Crystal record: InB4P5 (R3m)

This crystal was derived from InB4Sb5 (R3m; itself made from InGa4Sb5 by substitution) by replacing Sb by P.

How was it computed?
rev-vdW-DF2: plane-wave DFT (VASP), gave the structure

Computing times, on virtual CPUs of a shared server
Method | k-points | One run
rev-vdW-DF2 (VASP) | 11×11×11 | 3.1 min on 4 CPUs
One run is the wall time to compute the 10-atom cell from scratch, at fixed geometry with those k-points, plus any analysis of its bands, orbitals and charges, which differs between methods.

A machine-learned potential finds that this structure, once disturbed, distorts and gains at least 102 meV per atom. The density of states is a broadened average over interpolated bands, and can be 20% or more from the value at the Fermi level itself. In a related crystal, the density of states at E_F still moved on a denser k-mesh. The formation energy's elemental references include orthorhombic P.

Where are the atoms?
data_InB4P5
_symmetry_space_group_name_H-M 'R3m'
_symmetry_Int_Tables_number 160
_cell_length_a 3.17
_cell_length_b 3.17
_cell_length_c 49.181
_cell_angle_alpha 90
_cell_angle_beta 90
_cell_angle_gamma 120
loop_
_atom_site_label
_atom_site_fract_x
_atom_site_fract_y
_atom_site_fract_z
B1 0 0 0.9804
B2 0 0 0.5935
B3 0 0 0.2067
B4 0 0 0.8195
In1 0 0 0.3818
P1 0 0 0.9404
P2 0 0 0.5536
P3 0 0 0.1668
P4 0 0 0.7802
P5 0 0 0.3272

What does the calculation predict?
Property | rev-vdW-DF2
Formation energy (eV/atom) | −0.221
Volume per atom (Å³) | 14.27
Density of states at E_F (states/eV per atom) | 0.20

It has no band gap in rev-vdW-DF2.